Relaxed structures: CuGaP2Se6

In CuGaP2Se6, every P atom was replaced by N or As. Each began in the structure of CuGaP2Se6, and the atoms and the lattice relaxed within its symmetry.

CuGaP2Se6 (P-31c), relaxed in r2SCAN+D3(BJ) (VASP):
{"group": "P-31c", "cell": {"a": 6.241, "c": 13.177}, "sites": [["Cu", "2c", "1/3", "2/3", 0.25], ["Ga", "2a", 0, 0, 0.25], ["P", "4f", "1/3", "2/3", 0.6661], ["Se", "12i", 0.0047, 0.3282, 0.1247]]}

CuGaN2Se6 (P-31c), unstable to distortion according to a learned potential, relaxed in rev-vdW-DF2 (Quantum ESPRESSO):
{"group": "P-31c", "cell": {"a": 5.884, "c": 12.589}, "sites": [["Cu", "2c", "1/3", "2/3", 0.25], ["Ga", "2a", 0, 0, 0.25], ["N", "4f", "1/3", "2/3", 0.6404], ["Se", "12i", 0.0118, 0.3556, 0.6183]]}

CuGaAs2Se6 (P-31c), unstable to distortion according to a learned potential, relaxed in rev-vdW-DF2 (Quantum ESPRESSO):
{"group": "P-31c", "cell": {"a": 6.438, "c": 13.159}, "sites": [["As", "4f", "1/3", "2/3", 0.6559], ["Cu", "2c", "1/3", "2/3", 0.25], ["Ga", "2a", 0, 0, 0.25], ["Se", "12i", 0.03, 0.3316, 0.1234]]}

CuGaAs2Se6 (P-31c), held on the lattice of CuGaP2Se6, relaxed in r2SCAN+D3(BJ) (VASP):
{"group": "P-31c", "cell": {"a": 6.239, "c": 13.175}, "sites": [["As", "4f", "1/3", "2/3", 0.658], ["Cu", "2c", "1/3", "2/3", 0.25], ["Ga", "2a", 0, 0, 0.25], ["Se", "12i", 0.0264, 0.328, 0.1221]]}

CuGaAs2Se6 (P-31c), held on the lattice of CuGaP2Se6, relaxed in rev-vdW-DF2 (Quantum ESPRESSO):
{"group": "P-31c", "cell": {"a": 6.29, "c": 13.107}, "sites": [["As", "4f", "1/3", "2/3", 0.6557], ["Cu", "2c", "1/3", "2/3", 0.25], ["Ga", "2a", 0, 0, 0.25], ["Se", "12i", 0.0337, 0.3309, 0.1204]]}
